Relaxed structures: HgSn3SbAs

Films of HgSn3SbAs were cut with (001) or (100) faces. Each has the bulk's composition, and bare surfaces. Indices refer to the conventional cell of the ordered crystal (P21/m). The in-plane lattice was held at the bulk's, and all atoms relaxed.

The (001) surface of HgSn3SbAs (P21/m), 8.9 Å film, relaxed in r2SCAN:
12
Lattice="8.7906 0 0 0 4.115 0 0 0 19.0461" pbc="T T F"
Sn 7.136 1.029 6.236
Hg 0.729 3.086 6.344
Sn 3.212 1.029 6.426
As 5.121 3.086 6.843
Sb 7.475 1.029 9.16
Sn 2.96 1.029 9.428
Sn 5.363 3.086 9.618
Sb 0.848 3.086 9.886
As 3.202 1.029 12.203
Sn 5.111 3.086 12.62
Hg 7.594 1.029 12.702
Sn 1.187 3.086 12.81

The (001) surface of HgSn3SbAs (P21/m), 8.9 Å film, relaxed in PBEsol:
12
Lattice="8.6676 0 0 0 4.0813 0 0 0 19.0461" pbc="T T F"
Sn 7.169 1.02 6.223
Sn 3.173 1.02 6.446
Hg 0.81 3.061 6.448
As 5.137 3.061 6.858
Sb 7.417 1.02 9.141
Sn 2.947 1.02 9.418
Sn 5.259 3.061 9.628
Sb 0.79 3.061 9.905
As 3.069 1.02 12.188
Hg 7.397 1.02 12.598
Sn 5.034 3.061 12.6
Sn 1.037 3.061 12.823

The (100) surface of HgSn3SbAs (P21/m), 8.7 Å film, relaxed in r2SCAN:
12
Lattice="4.115 0 0 0 8.9485 0 0 0 19.4775" pbc="T T F"
Sb 3.086 4.267 6.423
Hg 3.086 1.37 6.57
Sn 3.086 7.341 6.704
Sn 1.029 4.325 8.419
As 1.029 7.302 8.655
Sn 1.029 1.206 8.792
Sn 3.086 7.288 10.685
As 3.086 1.193 10.822
Sn 3.086 4.169 11.059
Sn 1.029 1.153 12.774
Hg 1.029 7.124 12.907
Sb 1.029 4.227 13.055

The (100) surface of HgSn3SbAs (P21/m), 8.7 Å film, relaxed in PBEsol:
12
Lattice="4.0813 0 0 0 8.872 0 0 0 19.4775" pbc="T T F"
Sb 3.061 4.21 6.461
Hg 3.061 1.358 6.6
Sn 3.061 7.298 6.741
Sn 1.02 4.301 8.468
As 1.02 7.208 8.679
Sn 1.02 1.187 8.782
Sn 3.061 7.234 10.696
As 3.061 1.214 10.798
Sn 3.061 4.121 11.01
Sn 1.02 1.124 12.737
Hg 1.02 7.064 12.878
Sb 1.02 4.212 13.016
